Relaxed structures: Ga2TeSe

Shear strain was applied to Ga2TeSe between [11-20] and [1-100]. The strain is the decrease of the right angle between them, in hundredths of a radian. Indices refer to the conventional cell of the ordered crystal (R-3m). On the cubic axes of the simpler crystal in which Se and Te aren't told apart, [11-20] is of the type <110> and [1-100] is of the type <211>. Only the atoms relaxed in the strained cells.

Ga2TeSe (R-3m), relaxed in PBEsol (our DFT code):
{"group": "R-3m", "cell": {"a": 3.977, "c": 19.441}, "sites": [["Ga", "6c", 0, 0, 0.2448], ["Se", "3b", 0, 0, 0.5], ["Te", "3a", 0, 0, 0]]}

Ga2TeSe (R-3m), relaxed in BEEF-vdW (VASP):
{"group": "R-3m", "cell": {"a": 4.105, "c": 20.078}, "sites": [["Ga", "6c", 0, 0, 0.2451], ["Se", "3b", 0, 0, 0.5], ["Te", "3a", 0, 0, 0]]}

Ga2TeSe (R-3m), relaxed in r2SCAN (our DFT code):
{"group": "R-3m", "cell": {"a": 4.013, "c": 19.614}, "sites": [["Ga", "6c", 0, 0, 0.2452], ["Se", "3b", 0, 0, 0.5], ["Te", "3a", 0, 0, 0]]}

Ga2TeSe (R-3m), relaxed in HSE06 (our DFT code):
{"group": "R-3m", "cell": {"a": 4.002, "c": 19.723}, "sites": [["Ga", "6c", 0, 0, 0.2451], ["Se", "3b", 0, 0, 0.5], ["Te", "3a", 0, 0, 0]]}

Ga2TeSe (R-3m), +1.5% shear strain between [11-20] and [1-100], relaxed in PBEsol (our DFT code):
{"group": "P-1", "cell": {"a": 3.951, "b": 3.977, "c": 6.87, "alpha": 73.33, "beta": 73.36, "gamma": 60.65}, "sites": [["Ga", "2i", 0.2447, 0.2458, 0.2656], ["Se", "1h", 0.5, 0.5, 0.5], ["Te", "1a", 0, 0, 0]]}

Ga2TeSe (R-3m), +1.5% shear strain between [11-20] and [1-100], relaxed in BEEF-vdW (VASP):
{"group": "P-1", "cell": {"a": 4.078, "b": 4.105, "c": 7.094, "alpha": 73.33, "beta": 73.37, "gamma": 60.65}, "sites": [["Ga", "2i", 0.2458, 0.2454, 0.2646], ["Se", "1h", 0.5, 0.5, 0.5], ["Te", "1a", 0, 0, 0]]}

Ga2TeSe (R-3m), +1.5% shear strain between [11-20] and [1-100], relaxed in r2SCAN (our DFT code):
{"group": "P-1", "cell": {"a": 3.987, "b": 4.014, "c": 6.931, "alpha": 73.32, "beta": 73.36, "gamma": 60.65}, "sites": [["Ga", "2i", 0.2451, 0.2466, 0.2644], ["Se", "1h", 0.5, 0.5, 0.5], ["Te", "1a", 0, 0, 0]]}

Ga2TeSe (R-3m), +1.5% shear strain between [11-20] and [1-100], relaxed in HSE06 (our DFT code):
{"group": "P-1", "cell": {"a": 3.976, "b": 4.002, "c": 6.965, "alpha": 73.45, "beta": 73.49, "gamma": 60.65}, "sites": [["Ga", "2i", 0.245, 0.2463, 0.2647], ["Se", "1h", 0.5, 0.5, 0.5], ["Te", "1a", 0, 0, 0]]}

Ga2TeSe (R-3m), +3% shear strain between [11-20] and [1-100], relaxed in PBEsol (our DFT code):
{"group": "P-1", "cell": {"a": 3.925, "b": 3.977, "c": 6.865, "alpha": 73.46, "beta": 73.54, "gamma": 61.29}, "sites": [["Ga", "2i", 0.2446, 0.2468, 0.2656], ["Se", "1h", 0.5, 0.5, 0.5], ["Te", "1a", 0, 0, 0]]}

Ga2TeSe (R-3m), +3% shear strain between [11-20] and [1-100], relaxed in BEEF-vdW (VASP):
{"group": "P-1", "cell": {"a": 4.052, "b": 4.106, "c": 7.089, "alpha": 73.47, "beta": 73.54, "gamma": 61.29}, "sites": [["Ga", "2i", 0.2462, 0.2466, 0.2646], ["Se", "1h", 0.5, 0.5, 0.5], ["Te", "1a", 0, 0, 0]]}

Ga2TeSe (R-3m), +3% shear strain between [11-20] and [1-100], relaxed in r2SCAN (our DFT code):
{"group": "P-1", "cell": {"a": 3.962, "b": 4.014, "c": 6.926, "alpha": 73.46, "beta": 73.53, "gamma": 61.29}, "sites": [["Ga", "2i", 0.2449, 0.2481, 0.2643], ["Se", "1h", 0.5, 0.5, 0.5], ["Te", "1a", 0, 0, 0]]}

Ga2TeSe (R-3m), +3% shear strain between [11-20] and [1-100], relaxed in HSE06 (our DFT code):
{"group": "P-1", "cell": {"a": 3.95, "b": 4.002, "c": 6.96, "alpha": 73.59, "beta": 73.67, "gamma": 61.29}, "sites": [["Ga", "2i", 0.2447, 0.2478, 0.2647], ["Se", "1h", 0.5, 0.5, 0.5], ["Te", "1a", 0, 0, 0]]}

Ga2TeSe (R-3m), +4.5% shear strain between [11-20] and [1-100], relaxed in PBEsol (our DFT code):
{"group": "P-1", "cell": {"a": 3.9, "b": 3.978, "c": 6.86, "alpha": 73.6, "beta": 73.72, "gamma": 61.95}, "sites": [["Ga", "2i", 0.2444, 0.2479, 0.2656], ["Se", "1h", 0.5, 0.5, 0.5], ["Te", "1a", 0, 0, 0]]}

Ga2TeSe (R-3m), +4.5% shear strain between [11-20] and [1-100], relaxed in BEEF-vdW (VASP):
{"group": "P-1", "cell": {"a": 4.025, "b": 4.106, "c": 7.083, "alpha": 73.6, "beta": 73.72, "gamma": 61.95}, "sites": [["Ga", "2i", 0.2463, 0.2483, 0.2645], ["Se", "1h", 0.5, 0.5, 0.5], ["Te", "1a", 0, 0, 0]]}

Ga2TeSe (R-3m), +4.5% shear strain between [11-20] and [1-100], relaxed in r2SCAN (our DFT code):
{"group": "P-1", "cell": {"a": 3.936, "b": 4.015, "c": 6.921, "alpha": 73.59, "beta": 73.71, "gamma": 61.95}, "sites": [["Ga", "2i", 0.2446, 0.2497, 0.2643], ["Se", "1h", 0.5, 0.5, 0.5], ["Te", "1a", 0, 0, 0]]}

Ga2TeSe (R-3m), +4.5% shear strain between [11-20] and [1-100], relaxed in HSE06 (our DFT code):
{"group": "P-1", "cell": {"a": 3.924, "b": 4.003, "c": 6.955, "alpha": 73.72, "beta": 73.84, "gamma": 61.95}, "sites": [["Ga", "2i", 0.2442, 0.2495, 0.2647], ["Se", "1h", 0.5, 0.5, 0.5], ["Te", "1a", 0, 0, 0]]}
